Relaxed structures: Hf6NbC4N3

One point defect at a time was put into Hf6NbC4N3: N-on-C antisite (site 1 of 4); N vacancy (site 2 of 3). The perfect cell has 42 atoms. Its lattice was held, and the atoms relaxed.

Hf6NbC4N3 (Cm), relaxed in PBEsol:
{"group": "Cm", "cell": {"a": 5.587, "b": 3.225, "c": 18.372, "beta": 95.82}, "sites": [["C", "2a", 0.1452, 0.5, 0.9355], ["C", "2a", 0.2138, 0, 0.6415], ["C", "2a", 0.4294, 0.5, 0.7882], ["C", "2a", 0.498, 0, 0.494], ["Hf", "2a", 0.0012, 0, 0.0042], ["Hf", "2a", 0.0714, 0.5, 0.7145], ["Hf", "2a", 0.1424, 0, 0.4266], ["Hf", "2a", 0.2862, 0, 0.8591], ["Hf", "2a", 0.3567, 0.5, 0.5702], ["Hf", "2a", 0.4264, 0, 0.279], ["N", "2a", 0.0714, 0, 0.214], ["N", "2a", 0.2834, 0.5, 0.3504], ["N", "2a", 0.3589, 0, 0.0767], ["Nb", "2a", 0.2154, 0.5, 0.1462]]}

A neutral N-on-C antisite (site 1 of 4) in Hf6NbC4N3 (Cm), 42-atom cell, relaxed in PBEsol:
42
Lattice="0 5.5866 0 -4.8382 2.7933 0 1.6128 0.9311 18.2776" pbc="T T T"
Hf 0.001 0.015 0.096
Hf -1.625 2.786 0.096
Hf -3.212 5.58 0.096
N -0.001 1.856 1.375
N -1.617 4.657 1.376
N -3.221 7.452 1.374
Nb 0.005 3.723 2.637
Nb -3.228 3.725 2.659
Nb -1.615 6.518 2.659
N -1.607 2.797 3.905
N -3.23 5.589 3.907
N -0.001 5.58 3.905
Hf -0.001 1.862 5.095
Hf -1.613 4.655 5.096
Hf -3.226 7.449 5.096
N -3.225 3.724 6.399
N 0 3.724 6.401
N -1.612 6.518 6.399
Hf -1.612 2.794 7.794
Hf -3.226 5.587 7.794
Hf 0 5.586 7.794
C 0 1.862 9.032
C -1.613 4.655 9.032
C -3.225 7.449 9.033
Hf -3.225 3.724 10.422
Hf 0 3.725 10.423
Hf -1.613 6.518 10.422
C -1.611 2.794 11.734
C -3.226 5.585 11.734
C -0.001 5.587 11.734
Hf 0 1.862 13.061
Hf -1.613 4.656 13.061
Hf -3.225 7.449 13.066
C -3.225 3.726 14.426
C -0.001 3.724 14.426
C -1.611 6.517 14.426
Hf -1.607 2.796 15.705
Hf -3.225 5.581 15.705
Hf -0.005 5.59 15.705
C 0 1.862 17.097
C -1.613 4.656 17.097
N -3.225 7.449 17.121

A neutral N vacancy (site 2 of 3) in Hf6NbC4N3 (Cm), 42-atom cell, relaxed in PBEsol:
41
Lattice="0 5.5866 0 -4.8382 2.7933 0 1.6128 0.9311 18.2776" pbc="T T T"
Hf -1.613 2.794 0.127
Hf -3.225 5.587 0.068
Hf 0 5.587 0.127
N 0.022 1.875 1.408
N -1.634 4.668 1.41
N -3.225 7.424 1.41
Nb 0.029 3.707 2.65
Nb -3.226 3.758 2.65
Nb -1.639 6.503 2.648
N -1.613 2.794 3.889
N 0.001 5.586 3.889
Hf -0.037 1.841 5.111
Hf -1.577 4.634 5.112
Hf -3.226 7.491 5.112
N -3.226 3.723 6.415
N -0.001 3.725 6.415
N -1.612 6.518 6.415
Hf -1.613 2.793 7.765
Hf -3.226 5.586 7.761
Hf 0 5.586 7.765
C 0.006 1.866 9.029
C -1.62 4.659 9.029
C -3.226 7.441 9.029
Hf -3.226 3.725 10.411
Hf 0 3.724 10.411
Hf -1.613 6.517 10.409
C -1.613 2.793 11.72
C -3.225 5.587 11.725
C 0 5.587 11.72
Hf -0.001 1.862 13.063
Hf -1.613 4.657 13.063
Hf -3.224 7.448 13.063
C -3.225 3.725 14.411
C 0.001 3.724 14.411
C -1.613 6.518 14.404
Hf -1.613 2.795 15.72
Hf -3.226 5.586 15.72
Hf 0.002 5.586 15.72
C -0.004 1.86 17.099
C -1.612 4.661 17.099
C -3.221 7.446 17.099
